Relaxed structures: SnGeSi6

In SnGeSi6, every Sn atom was replaced by C or Pb. Each began in the structure of SnGeSi6, and the atoms and the lattice relaxed within its symmetry.

SnGeSi6 (Cm), relaxed in r2SCAN (our DFT code):
{"group": "Cm", "cell": {"a": 13.154, "b": 3.962, "c": 6.878, "beta": 99.95}, "sites": [["Ge", "2a", 0.1871, 0, 0.0621], ["Si", "2a", 0.1166, 0, 0.3559], ["Si", "2a", 0.1213, 0.5, 0.8888], ["Si", "2a", 0.374, 0, 0.1252], ["Si", "2a", 0.3876, 0.5, 0.6292], ["Si", "2a", 0.4355, 0.5, 0.3074], ["Si", "2a", 0.4397, 0, 0.8184], ["Sn", "2a", 0.1881, 0.5, 0.5629]]}

SnGeSi6 (Cm), relaxed in PBEsol (our DFT code):
{"group": "Cm", "cell": {"a": 13.125, "b": 3.953, "c": 6.862, "beta": 99.95}, "sites": [["Ge", "2a", 0.1873, 0, 0.0618], ["Si", "2a", 0.1165, 0, 0.3558], ["Si", "2a", 0.1211, 0.5, 0.8888], ["Si", "2a", 0.3742, 0, 0.1253], ["Si", "2a", 0.3878, 0.5, 0.6293], ["Si", "2a", 0.4354, 0.5, 0.3073], ["Si", "2a", 0.4395, 0, 0.8185], ["Sn", "2a", 0.1882, 0.5, 0.5631]]}

SnGeSi6 (Cm), relaxed in optB86b-vdW (VASP):
{"group": "Cm", "cell": {"a": 13.225, "b": 3.98, "c": 6.907, "beta": 99.95}, "sites": [["Ge", "2a", 0.1873, 0, 0.0619], ["Si", "2a", 0.116, 0, 0.3562], ["Si", "2a", 0.1205, 0.5, 0.8881], ["Si", "2a", 0.3748, 0, 0.1255], ["Si", "2a", 0.388, 0.5, 0.6294], ["Si", "2a", 0.4355, 0.5, 0.3076], ["Si", "2a", 0.4396, 0, 0.8183], ["Sn", "2a", 0.1883, 0.5, 0.563]]}

SnGeSi6 (Cm), relaxed in SG4 (VASP):
{"group": "Cm", "cell": {"a": 13.084, "b": 3.939, "c": 6.839, "beta": 99.95}, "sites": [["Ge", "2a", 0.1875, 0, 0.0616], ["Si", "2a", 0.1163, 0, 0.3552], ["Si", "2a", 0.121, 0.5, 0.8891], ["Si", "2a", 0.3742, 0, 0.1254], ["Si", "2a", 0.3881, 0.5, 0.6294], ["Si", "2a", 0.4352, 0.5, 0.3072], ["Si", "2a", 0.4395, 0, 0.8187], ["Sn", "2a", 0.1883, 0.5, 0.5632]]}

SnGeSi6 (Cm), relaxed in r2SCAN+SOC (our DFT code):
{"group": "Cm", "cell": {"a": 13.152, "b": 3.961, "c": 6.877, "beta": 99.95}, "sites": [["Ge", "2a", 0.1871, 0, 0.0621], ["Si", "2a", 0.1166, 0, 0.356], ["Si", "2a", 0.1213, 0.5, 0.8888], ["Si", "2a", 0.374, 0, 0.1252], ["Si", "2a", 0.3875, 0.5, 0.6292], ["Si", "2a", 0.4355, 0.5, 0.3075], ["Si", "2a", 0.4397, 0, 0.8184], ["Sn", "2a", 0.1881, 0.5, 0.5629]]}

SnGeSi6 (Cm), relaxed in HSE06 (our DFT code):
{"group": "Cm", "cell": {"a": 13.147, "b": 3.959, "c": 6.873, "beta": 99.95}, "sites": [["Ge", "2a", 0.1872, 0, 0.0621], ["Si", "2a", 0.1166, 0, 0.3564], ["Si", "2a", 0.1212, 0.5, 0.8884], ["Si", "2a", 0.3743, 0, 0.1253], ["Si", "2a", 0.3874, 0.5, 0.6291], ["Si", "2a", 0.4355, 0.5, 0.3076], ["Si", "2a", 0.4397, 0, 0.8182], ["Sn", "2a", 0.1881, 0.5, 0.5629]]}

SnGeSi6 (Cm), relaxed in HISS (our DFT code):
{"group": "Cm", "cell": {"a": 13.089, "b": 3.943, "c": 6.844, "beta": 99.95}, "sites": [["Ge", "2a", 0.1871, 0, 0.0621], ["Si", "2a", 0.1169, 0, 0.3566], ["Si", "2a", 0.1214, 0.5, 0.8884], ["Si", "2a", 0.3741, 0, 0.1252], ["Si", "2a", 0.3872, 0.5, 0.629], ["Si", "2a", 0.4356, 0.5, 0.3076], ["Si", "2a", 0.4397, 0, 0.8182], ["Sn", "2a", 0.1881, 0.5, 0.5629]]}

SnGeSi6 (Cm), relaxed in LDA (CP2K):
{"group": "Cm", "cell": {"a": 12.991, "b": 3.916, "c": 6.793, "beta": 99.97}, "sites": [["Ge", "2a", 0.1872, 0, 0.062], ["Si", "2a", 0.1173, 0, 0.357], ["Si", "2a", 0.1215, 0.5, 0.8882], ["Si", "2a", 0.3741, 0, 0.1252], ["Si", "2a", 0.3869, 0.5, 0.6289], ["Si", "2a", 0.4356, 0.5, 0.3075], ["Si", "2a", 0.4395, 0, 0.8182], ["Sn", "2a", 0.1879, 0.5, 0.5628]]}

CGeSi6 (Cm), relaxed in r2SCAN (our DFT code):
{"group": "Cm", "cell": {"a": 12.182, "b": 3.663, "c": 6.391, "beta": 99.98}, "sites": [["C", "2a", 0.1874, 0.5, 0.5659], ["Ge", "2a", 0.1886, 0, 0.0613], ["Si", "2a", 0.1292, 0.5, 0.8309], ["Si", "2a", 0.1357, 0, 0.4174], ["Si", "2a", 0.3474, 0.5, 0.6191], ["Si", "2a", 0.3869, 0, 0.1268], ["Si", "2a", 0.4338, 0, 0.7954], ["Si", "2a", 0.441, 0.5, 0.3332]]}

CGeSi6 (Cm), relaxed in HSE06 (our DFT code):
{"group": "Cm", "cell": {"a": 12.17, "b": 3.654, "c": 6.384, "beta": 99.95}, "sites": [["C", "2a", 0.1872, 0.5, 0.5652], ["Ge", "2a", 0.1887, 0, 0.0611], ["Si", "2a", 0.1292, 0.5, 0.8299], ["Si", "2a", 0.1358, 0, 0.418], ["Si", "2a", 0.3469, 0.5, 0.6194], ["Si", "2a", 0.3874, 0, 0.1272], ["Si", "2a", 0.4337, 0, 0.7951], ["Si", "2a", 0.4411, 0.5, 0.3341]]}

CGeSi6 (Cm), relaxed in HISS (our DFT code):
{"group": "Cm", "cell": {"a": 12.126, "b": 3.639, "c": 6.359, "beta": 99.92}, "sites": [["C", "2a", 0.1873, 0.5, 0.5656], ["Ge", "2a", 0.1888, 0, 0.0611], ["Si", "2a", 0.1293, 0.5, 0.8306], ["Si", "2a", 0.1359, 0, 0.4174], ["Si", "2a", 0.347, 0.5, 0.6193], ["Si", "2a", 0.3869, 0, 0.1271], ["Si", "2a", 0.4337, 0, 0.7954], ["Si", "2a", 0.4411, 0.5, 0.3335]]}

PbGeSi6 (Cm), relaxed in PBEsol (our DFT code):
{"group": "Cm", "cell": {"a": 13.214, "b": 3.97, "c": 6.911, "beta": 99.84}, "sites": [["Ge", "2a", 0.1874, 0, 0.0616], ["Pb", "2a", 0.1887, 0.5, 0.5641], ["Si", "2a", 0.1141, 0, 0.3492], ["Si", "2a", 0.1203, 0.5, 0.8938], ["Si", "2a", 0.3733, 0, 0.1251], ["Si", "2a", 0.3914, 0.5, 0.6303], ["Si", "2a", 0.4347, 0.5, 0.3058], ["Si", "2a", 0.4401, 0, 0.8201]]}

PbGeSi6 (Cm), relaxed in optB86b-vdW (VASP):
{"group": "Cm", "cell": {"a": 13.334, "b": 4.001, "c": 6.966, "beta": 99.81}, "sites": [["Ge", "2a", 0.1873, 0, 0.0617], ["Pb", "2a", 0.1889, 0.5, 0.5641], ["Si", "2a", 0.1131, 0, 0.3485], ["Si", "2a", 0.1195, 0.5, 0.8941], ["Si", "2a", 0.3737, 0, 0.1252], ["Si", "2a", 0.3924, 0.5, 0.6305], ["Si", "2a", 0.4347, 0.5, 0.3057], ["Si", "2a", 0.4403, 0, 0.8202]]}

PbGeSi6 (Cm), relaxed in SG4 (VASP):
{"group": "Cm", "cell": {"a": 13.175, "b": 3.952, "c": 6.889, "beta": 99.82}, "sites": [["Ge", "2a", 0.1876, 0, 0.0615], ["Pb", "2a", 0.1889, 0.5, 0.5645], ["Si", "2a", 0.1138, 0, 0.3483], ["Si", "2a", 0.12, 0.5, 0.8942], ["Si", "2a", 0.3733, 0, 0.125], ["Si", "2a", 0.3919, 0.5, 0.6304], ["Si", "2a", 0.4345, 0.5, 0.3056], ["Si", "2a", 0.44, 0, 0.8205]]}

PbGeSi6 (Cm), relaxed in r2SCAN+SOC (our DFT code):
{"group": "Cm", "cell": {"a": 13.227, "b": 3.978, "c": 6.918, "beta": 99.86}, "sites": [["Ge", "2a", 0.1871, 0, 0.0619], ["Pb", "2a", 0.1884, 0.5, 0.5636], ["Si", "2a", 0.1147, 0, 0.3505], ["Si", "2a", 0.1206, 0.5, 0.8933], ["Si", "2a", 0.3733, 0, 0.125], ["Si", "2a", 0.3907, 0.5, 0.63], ["Si", "2a", 0.435, 0.5, 0.3061], ["Si", "2a", 0.4403, 0, 0.8196]]}

PbGeSi6 (Cm), relaxed in HSE06 (our DFT code):
{"group": "Cm", "cell": {"a": 13.222, "b": 3.979, "c": 6.917, "beta": 99.87}, "sites": [["Ge", "2a", 0.1871, 0, 0.0619], ["Pb", "2a", 0.1884, 0.5, 0.5635], ["Si", "2a", 0.1147, 0, 0.3509], ["Si", "2a", 0.1206, 0.5, 0.8929], ["Si", "2a", 0.3735, 0, 0.1251], ["Si", "2a", 0.3906, 0.5, 0.63], ["Si", "2a", 0.435, 0.5, 0.3061], ["Si", "2a", 0.4402, 0, 0.8196]]}

PbGeSi6 (Cm), relaxed in HISS (our DFT code):
{"group": "Cm", "cell": {"a": 13.156, "b": 3.962, "c": 6.884, "beta": 99.89}, "sites": [["Ge", "2a", 0.187, 0, 0.0619], ["Pb", "2a", 0.1884, 0.5, 0.5634], ["Si", "2a", 0.1151, 0, 0.3515], ["Si", "2a", 0.1208, 0.5, 0.8927], ["Si", "2a", 0.3733, 0, 0.125], ["Si", "2a", 0.3902, 0.5, 0.6299], ["Si", "2a", 0.435, 0.5, 0.3062], ["Si", "2a", 0.4402, 0, 0.8194]]}

PbGeSi6 (Cm), relaxed in LDA (CP2K):
{"group": "Cm", "cell": {"a": 13.051, "b": 3.932, "c": 6.828, "beta": 99.92}, "sites": [["Ge", "2a", 0.1871, 0, 0.0619], ["Pb", "2a", 0.1881, 0.5, 0.5633], ["Si", "2a", 0.1157, 0, 0.3523], ["Si", "2a", 0.121, 0.5, 0.892], ["Si", "2a", 0.3734, 0, 0.1251], ["Si", "2a", 0.3897, 0.5, 0.6297], ["Si", "2a", 0.4352, 0.5, 0.3063], ["Si", "2a", 0.4399, 0, 0.8194]]}
